Cubic Pr6IrNi6Ga16 from first principles

The starting structure is that of Sc6Ir7Ga16 (Fm-3m), with Sc replaced by Pr, and the Ir on one of its sites replaced by Ni.

Method
VASP relaxed the atoms and the lattice in PBE, with PBE PAW potentials (Ni_pv, Ga_d, Pr_3, Ir), a 520 eV cutoff, Gaussian smearing of 0.1 eV and 4×4×4 k-points along the computed cell's own vectors. The spins are collinear and spin–orbit coupling is left out, so no moment has an orbital part. An atom's moment is the part within a sphere round it, so the atoms' moments needn't add up to the cell's.

Computing times, on virtual CPUs of a shared Intel Xeon server
Method | k-points | Work | Runs | Total CPU time
PBE (VASP) | 4×4×4 | 1 cell of 29 atoms, relaxed | 5 | 8.7 h
A total includes any relaxation, mostly from another method's geometry, and further runs for band edges, spin states, other properties or references, whose cells and meshes can differ.

The 4f electrons of Pr are frozen in the core, as in Pr³⁺, so no computed moment includes theirs. By Hund's rules the free ion has 3.2 μB, from spin and orbit together, and a crystal's field can lower that. The PBE formation energy is against the pure elements, each relaxed by the same method, and has no fitted corrections. In a test on known compounds, such values lay typically 0.05 eV per atom from measured enthalpies, and over 0.18 in one case of ten. It doesn't show whether the crystal is stable against other compounds.

Structure
The crystal is cubic (Fm-3m). Its 29-atom cell in fractional coordinates:
a, b, c = 9.022, 9.022, 9.022 Å; α, β, γ = 60°, 60°, 60°
Ni 0.5 0.5 0
Ni 0 0.5 0
Ni 0.5 0 0
Ni 0 0 0.5
Ni 0.5 0 0.5
Ni 0 0.5 0.5
Ga 0.3777 0.3777 0.8669
Ga 0.3777 0.8669 0.3777
Ga 0.8669 0.3777 0.3777
Ga 0.3777 0.3777 0.3777
Ga 0.6223 0.6223 0.1331
Ga 0.6223 0.1331 0.6223
Ga 0.1331 0.6223 0.6223
Ga 0.6223 0.6223 0.6223
Ga 0.1686 0.1686 0.4941
Ga 0.1686 0.4941 0.1686
Ga 0.4941 0.1686 0.1686
Ga 0.1686 0.1686 0.1686
Ga 0.8314 0.8314 0.5059
Ga 0.8314 0.5059 0.8314
Ga 0.5059 0.8314 0.8314
Ga 0.8314 0.8314 0.8314
Pr 0.2091 0.2091 0.7909
Pr 0.7909 0.2091 0.7909
Pr 0.2091 0.7909 0.7909
Pr 0.7909 0.7909 0.2091
Pr 0.2091 0.7909 0.2091
Pr 0.7909 0.2091 0.2091
Ir 0.5 0.5 0.5

Spin moments in μB, without the 4f electrons of Pr, in the same order of atoms:
PBE: 0.00 0.00 0.00 0.00 0.00 0.00 0.00 0.00 0.00 0.00 0.00 0.00 0.00 0.00 0.00 0.00 0.00 0.00 0.00 0.00 0.00 0.00 0.00 0.00 0.00 0.00 0.00 0.00 0.00

Results
Property | Method and value
Net spin moment of the 29-atom cell, without the 4f electrons of Pr | PBE gives 0.00 μB
Formation energy | PBE gives −0.486 eV/atom
Volume | PBE gives 17.91 Å³ per atom

In PBE the state given has no atom with a moment of 0.1 μB or more, and no gap or one of under 0.1 eV. Its spins started with sizes of 1.5 μB on Ni. The crystal was first relaxed from a start with parallel spins, and two other patterns of signs were then tried at that geometry. Both ended with much the same moments as the first. An order that wasn't tried may lie lower. The relaxation kept the symmetry of the atoms and their starting spins. Any distortions of under 0.02 Å were then averaged out.